Relaxed structures: InAlO2

In InAlO2, every In atom was replaced by Au or Tl. Each began in the structure of InAlO2, and the atoms and the lattice relaxed within its symmetry.

InAlO2 (P63/mmc), relaxed in r2SCAN (VASP):
{"group": "P6_3/mmc", "cell": {"a": 2.897, "c": 12.899}, "sites": [["Al", "2a", 0, 0, 0], ["In", "2c", "1/3", "2/3", 0.25], ["O", "4f", "1/3", "2/3", 0.0744]]}

InAlO2 (P63/mmc), relaxed in LDA (Quantum ESPRESSO):
{"group": "P6_3/mmc", "cell": {"a": 2.871, "c": 12.757}, "sites": [["Al", "2a", 0, 0, 0], ["In", "2c", "1/3", "2/3", 0.25], ["O", "4f", "1/3", "2/3", 0.075]]}

InAlO2 (P63/mmc), relaxed in MS0 (VASP):
{"group": "P6_3/mmc", "cell": {"a": 2.897, "c": 12.893}, "sites": [["Al", "2a", 0, 0, 0], ["In", "2c", "1/3", "2/3", 0.25], ["O", "4f", "1/3", "2/3", 0.0742]]}

InAlO2 (P63/mmc), relaxed in LAK (VASP):
{"group": "P6_3/mmc", "cell": {"a": 2.922, "c": 13.001}, "sites": [["Al", "2a", 0, 0, 0], ["In", "2c", "1/3", "2/3", 0.25], ["O", "4f", "1/3", "2/3", 0.0738]]}

InAlO2 (P63/mmc), relaxed in vdW-DF2 (SIESTA):
{"group": "P6_3/mmc", "cell": {"a": 3.008, "c": 13.386}, "sites": [["Al", "2a", 0, 0, 0], ["In", "2c", "1/3", "2/3", 0.25], ["O", "4f", "1/3", "2/3", 0.073]]}

AuAlO2 (P63/mmc), relaxed in LDA (Quantum ESPRESSO):
{"group": "P6_3/mmc", "cell": {"a": 2.869, "c": 12.1}, "sites": [["Al", "2a", 0, 0, 0], ["Au", "2c", "1/3", "2/3", 0.25], ["O", "4f", "1/3", "2/3", 0.0778]]}

AuAlO2 (P63/mmc), relaxed in MS0 (VASP):
{"group": "P6_3/mmc", "cell": {"a": 2.893, "c": 12.182}, "sites": [["Al", "2a", 0, 0, 0], ["Au", "2c", "1/3", "2/3", 0.25], ["O", "4f", "1/3", "2/3", 0.0772]]}

AuAlO2 (P63/mmc), relaxed in vdW-DF2 (SIESTA):
{"group": "P6_3/mmc", "cell": {"a": 3.012, "c": 12.658}, "sites": [["Al", "2a", 0, 0, 0], ["Au", "2c", "1/3", "2/3", 0.25], ["O", "4f", "1/3", "2/3", 0.0755]]}

TlAlO2 (P63/mmc), relaxed in PBEsol (VASP):
{"group": "P6_3/mmc", "cell": {"a": 2.944, "c": 13.358}, "sites": [["Al", "2a", 0, 0, 0], ["O", "4f", "1/3", "2/3", 0.0708], ["Tl", "2c", "1/3", "2/3", 0.25]]}

TlAlO2 (P63/mmc), relaxed in LDA (Quantum ESPRESSO):
{"group": "P6_3/mmc", "cell": {"a": 2.914, "c": 13.233}, "sites": [["Al", "2a", 0, 0, 0], ["O", "4f", "1/3", "2/3", 0.0711], ["Tl", "2c", "1/3", "2/3", 0.25]]}

TlAlO2 (P63/mmc), relaxed in MS0 (VASP):
{"group": "P6_3/mmc", "cell": {"a": 2.936, "c": 13.393}, "sites": [["Al", "2a", 0, 0, 0], ["O", "4f", "1/3", "2/3", 0.0704], ["Tl", "2c", "1/3", "2/3", 0.25]]}

TlAlO2 (P63/mmc), relaxed in LAK (VASP):
{"group": "P6_3/mmc", "cell": {"a": 2.977, "c": 13.587}, "sites": [["Al", "2a", 0, 0, 0], ["O", "4f", "1/3", "2/3", 0.0692], ["Tl", "2c", "1/3", "2/3", 0.25]]}

TlAlO2 (P63/mmc), relaxed in vdW-DF2 (SIESTA):
{"group": "P6_3/mmc", "cell": {"a": 3.08, "c": 13.978}, "sites": [["Al", "2a", 0, 0, 0], ["O", "4f", "1/3", "2/3", 0.0684], ["Tl", "2c", "1/3", "2/3", 0.25]]}

AuAlO2 (P63/mmc), held on the lattice of InAlO2, relaxed in r2SCAN (VASP):
{"group": "P6_3/mmc", "cell": {"a": 2.897, "c": 12.901}, "sites": [["Al", "2a", 0, 0, 0], ["Au", "2c", "1/3", "2/3", 0.25], ["O", "4f", "1/3", "2/3", 0.0762]]}

AuAlO2 (P63/mmc), held on the lattice of InAlO2, relaxed in PBEsol (VASP):
{"group": "P6_3/mmc", "cell": {"a": 2.9, "c": 12.884}, "sites": [["Al", "2a", 0, 0, 0], ["Au", "2c", "1/3", "2/3", 0.25], ["O", "4f", "1/3", "2/3", 0.077]]}

AuAlO2 (P63/mmc), held on the lattice of InAlO2, relaxed in LDA (Quantum ESPRESSO):
{"group": "P6_3/mmc", "cell": {"a": 2.871, "c": 12.759}, "sites": [["Al", "2a", 0, 0, 0], ["Au", "2c", "1/3", "2/3", 0.25], ["O", "4f", "1/3", "2/3", 0.0773]]}

AuAlO2 (P63/mmc), held on the lattice of InAlO2, relaxed in MS0 (VASP):
{"group": "P6_3/mmc", "cell": {"a": 2.897, "c": 12.895}, "sites": [["Al", "2a", 0, 0, 0], ["Au", "2c", "1/3", "2/3", 0.25], ["O", "4f", "1/3", "2/3", 0.0762]]}

AuAlO2 (P63/mmc), held on the lattice of InAlO2, relaxed in LAK (VASP):
{"group": "P6_3/mmc", "cell": {"a": 2.922, "c": 13.003}, "sites": [["Al", "2a", 0, 0, 0], ["Au", "2c", "1/3", "2/3", 0.25], ["O", "4f", "1/3", "2/3", 0.0751]]}

AuAlO2 (P63/mmc), held on the lattice of InAlO2, relaxed in vdW-DF2 (SIESTA):
{"group": "P6_3/mmc", "cell": {"a": 3.006, "c": 13.379}, "sites": [["Al", "2a", 0, 0, 0], ["Au", "2c", "1/3", "2/3", 0.25], ["O", "4f", "1/3", "2/3", 0.0742]]}
